Relaxed structures: Bi5SbSe6

Shear strain was applied to Bi5SbSe6 between [1-100] and [0001]. The strain is the decrease of the right angle between them, in hundredths of a radian. Only the atoms relaxed in the strained cells.

Bi5SbSe6 (P3m1), +2.25% shear strain between [1-100] and [0001], relaxed in PBE+D3(BJ) (VASP):
{"group": "Cm", "cell": {"a": 7.268, "b": 4.196, "c": 22.566, "beta": 91.29}, "sites": [["Bi", "2a", 0.0028, 0, 0.8817], ["Bi", "2a", 0.1688, 0.5, 0.2826], ["Bi", "2a", 0.1688, 0.5, 0.5384], ["Bi", "2a", 0.331, 0, 0.715], ["Bi", "2a", 0.332, 0, 0.4586], ["Sb", "2a", 0.4965, 0.5, 0.121], ["Se", "2a", 0.0061, 0, 0.3529], ["Se", "2a", 0.1602, 0.5, 0.0569], ["Se", "2a", 0.1672, 0.5, 0.7972], ["Se", "2a", 0.3328, 0, 0.2008], ["Se", "2a", 0.3398, 0, 0.9497], ["Se", "2a", 0.4939, 0.5, 0.6452]]}

Bi5SbSe6 (P3m1), +4.5% shear strain between [1-100] and [0001], relaxed in PBE+D3(BJ) (VASP):
{"group": "Cm", "cell": {"a": 7.27, "b": 4.196, "c": 22.57, "beta": 92.58}, "sites": [["Bi", "2a", 0.0066, 0, 0.8813], ["Bi", "2a", 0.17, 0.5, 0.2827], ["Bi", "2a", 0.1714, 0.5, 0.5383], ["Bi", "2a", 0.3298, 0, 0.7149], ["Bi", "2a", 0.3298, 0, 0.4587], ["Sb", "2a", 0.4923, 0.5, 0.1215], ["Se", "2a", 0.0111, 0, 0.3528], ["Se", "2a", 0.1534, 0.5, 0.0575], ["Se", "2a", 0.1684, 0.5, 0.7969], ["Se", "2a", 0.3315, 0, 0.2011], ["Se", "2a", 0.3468, 0, 0.9491], ["Se", "2a", 0.4888, 0.5, 0.6452]]}

Bi5SbSe6 (P3m1), +6.75% shear strain between [1-100] and [0001], relaxed in PBE+D3(BJ) (VASP) (doubtful):
{"group": "Cm", "cell": {"a": 7.272, "b": 4.196, "c": 22.578, "beta": 93.87}, "sites": [["Bi", "2a", 0.0113, 0, 0.8805], ["Bi", "2a", 0.1703, 0.5, 0.2828], ["Bi", "2a", 0.1743, 0.5, 0.5381], ["Bi", "2a", 0.3279, 0, 0.4587], ["Bi", "2a", 0.3292, 0, 0.7148], ["Sb", "2a", 0.4871, 0.5, 0.1224], ["Se", "2a", 0.0153, 0, 0.3527], ["Se", "2a", 0.1456, 0.5, 0.0585], ["Se", "2a", 0.1705, 0.5, 0.7964], ["Se", "2a", 0.3293, 0, 0.2016], ["Se", "2a", 0.3548, 0, 0.9481], ["Se", "2a", 0.4845, 0.5, 0.6453]]}
